Crystal record: BiCrSnO5 (C2/m)

The starting structure is that of PbBiVO5 (C2/m), with V replaced by Cr, and Pb replaced by Sn.

Method
VASP relaxed the atoms and the lattice in PBE+U, with PBE PAW potentials (O, Cr_pv, Sn_d, Bi), a 520 eV cutoff, Gaussian smearing of 0.05 eV, U = 3.7 eV on Cr d and 5×5×4 k-points along the computed cell's own vectors. r2SCAN was run once at that geometry, with no U, from the same starting spins. Its potential for Cr has the 3p shell in the core. The spins are collinear and spin–orbit coupling is left out, so no moment has an orbital part. An atom's moment is the part within a sphere round it, so the atoms' moments needn't add up to the cell's. In a test, such moments on V to Ni lay typically 0.2 to 0.4 μB from measured ordered moments. In a test, a search of spin orders like the one below ended with antiparallel spins for three in four known antiferromagnets, and with parallel ones for seven in eight ferromagnets.

Computing times, on virtual CPUs of a shared Intel Xeon server
Method | k-points | Work | Runs | Total CPU time
PBE+U (VASP) | 5×5×4 | 1 cell of 16 atoms, relaxed | 12 | 6.9 h
r2SCAN (VASP) | 5×5×4 | 1 cell of 16 atoms, fixed geometry | 1 | 64 min
A total includes any relaxation, mostly from another method's geometry, and further runs for band edges, spin states, other properties or references, whose cells and meshes can differ.

A machine-learned potential finds that the relaxed structure, once disturbed, distorts and gains about 31 meV per atom or more. The PBE+U formation energy is against the pure elements, each relaxed by the same method but with no U on Cr. It includes the fitted corrections of Wang et al. (2021) that the Materials Project uses: −0.687 eV for each O and −1.999 eV for each Cr. In a test on known compounds, such values lay typically 0.05 eV per atom from measured enthalpies, and over 0.18 in one case of ten. It doesn't show whether the crystal is stable against other compounds.

Structure
The crystal is monoclinic (C2/m). Its 16-atom cell in JSON:
{"lattice_angstrom": [[6.7736, -2.7443, -0.0481], [6.7736, 2.7443, -0.0481], [-2.7377, 0.0, 6.7138]], "species": ["O", "O", "O", "O", "O", "O", "O", "O", "O", "O", "Cr", "Cr", "Sn", "Sn", "Bi", "Bi"], "fractional": [[0.2546, 0.7454, 0.0], [0.7454, 0.2546, 0.0], [0.2971, 0.2971, 0.7309], [0.7029, 0.7029, 0.2691], [0.8633, 0.3642, 0.7179], [0.6358, 0.1367, 0.2821], [0.1113, 0.1113, 0.3735], [0.8887, 0.8887, 0.6265], [0.3642, 0.8633, 0.7179], [0.1367, 0.6358, 0.2821], [0.8402, 0.8402, 0.3653], [0.1598, 0.1598, 0.6347], [0.8539, 0.8539, 0.8985], [0.1461, 0.1461, 0.1015], [0.4732, 0.4732, 0.7313], [0.5268, 0.5268, 0.2687]]}

Spin moments in μB, in the same order of atoms:
PBE+U: 0.00 0.00 0.03 −0.03 0.03 −0.03 0.02 −0.02 0.03 −0.03 1.05 −1.05 0.00 0.00 0.00 0.00
r2SCAN: 0.00 0.00 0.02 −0.02 0.02 −0.02 0.00 0.00 0.02 −0.02 0.97 −0.96 0.00 0.00 −0.01 0.01

Results
Net spin moment of the 16-atom cell: PBE+U gives 0.00 μB, r2SCAN gives 0.01 μB
Formation energy: PBE+U gives −1.673 eV/atom
Volume: PBE+U gives 15.56 Å³ per atom

In PBE+U the state given has antiparallel spins that cancel, and a gap at the computed k-points. Its spins started with sizes of 4 μB on Cr. The crystal was first relaxed from a start with parallel spins, and one other pattern of signs was then tried at that geometry. That lay 114 meV per atom of Cr below the first state, so it was relaxed in its turn and is the one given. The first had parallel spins, with a net moment of 2.00 μB for this cell. An order that wasn't tried may lie lower. The relaxation kept the symmetry of the atoms and their starting spins. Any distortions of under 0.02 Å were then averaged out.